Relaxed structures: HfZrS4

Biaxial strain was applied to a sheet of HfZrS4 in its plane. Positive strain is tensile. Only the atoms relaxed in the strained cells.

A sheet of HfZrS4, -1% biaxial strain in its plane, relaxed in PBEsol (GPAW):
12
Lattice="12.3892 0 0 0 3.5797 0 0 0 15.996" pbc="T T F"
S 0.495 0.895 6.537
S 6.729 0.895 6.527
S 3.606 2.685 6.527
S 9.812 2.685 6.537
Zr 4.651 0.895 7.991
Hf 10.831 0.895 8.004
Zr 1.539 2.685 8.005
Hf 7.748 2.685 7.992
S 2.584 0.895 9.469
S 8.767 0.895 9.459
S 5.695 2.685 9.459
S 11.85 2.685 9.469

A sheet of HfZrS4, +1% biaxial strain in its plane, relaxed in PBEsol (GPAW):
12
Lattice="12.6395 0 0 0 3.652 0 0 0 15.996" pbc="T T F"
S 0.503 0.913 6.571
S 6.866 0.913 6.561
S 3.679 2.739 6.562
S 10.009 2.739 6.57
Zr 4.745 0.913 7.991
Hf 11.049 0.913 8.004
Zr 1.57 2.739 8.005
Hf 7.905 2.739 7.992
S 2.636 0.913 9.434
S 8.945 0.913 9.426
S 5.811 2.739 9.425
S 12.088 2.739 9.435

A sheet of HfZrS4, +2% biaxial strain in its plane, relaxed in PBEsol (GPAW):
12
Lattice="12.7646 0 0 0 3.6881 0 0 0 15.996" pbc="T T F"
S 0.508 0.922 6.589
S 6.935 0.922 6.579
S 3.716 2.766 6.58
S 10.108 2.766 6.587
Zr 4.792 0.922 7.991
Hf 11.159 0.922 8.004
Zr 1.585 2.766 8.005
Hf 7.983 2.766 7.992
S 2.662 0.922 9.416
S 9.034 0.922 9.409
S 5.87 2.766 9.407
S 12.207 2.766 9.417
